Relaxed structures: Ta

One point defect at a time was put into pure Ta: Ta interstitial; O interstitial. The perfect cell has 32 atoms. Its lattice was held, and the atoms relaxed.

A neutral Ta interstitial in Ta (Im-3m), 32-atom cell, relaxed in PBE (VASP):
{"group": "I-42m", "cell": {"a": 9.394, "c": 13.285}, "sites": [["Ta", "2a", 0, 0, 0], ["Ta", "8i", 0.1186, 0.1186, 0.8166], ["Ta", "8i", 0.119, 0.119, 0.5634], ["Ta", "8i", 0.129, 0.129, 0.314], ["Ta", "8i", 0.1648, 0.1648, 0.0839], ["Ta", "16j", 0.1078, 0.367, 0.6931], ["Ta", "16j", 0.1232, 0.3746, 0.9384]]}

A neutral O interstitial in Ta (Im-3m), 32-atom cell, relaxed in r2SCAN (VASP):
{"group": "I4/mmm", "cell": {"a": 9.364, "c": 13.242}, "sites": [["O", "2a", 0, 0, 0], ["Ta", "4e", 0, 0, 0.1529], ["Ta", "4e", 0, 0, 0.3798], ["Ta", "8g", 0, 0.5, 0.1239], ["Ta", "8i", 0, 0.2431, 0], ["Ta", "8j", 0, 0.2551, 0.5], ["Ta", "16m", 0.2486, 0.2486, 0.1249], ["Ta", "16n", 0, 0.2549, 0.255]]}
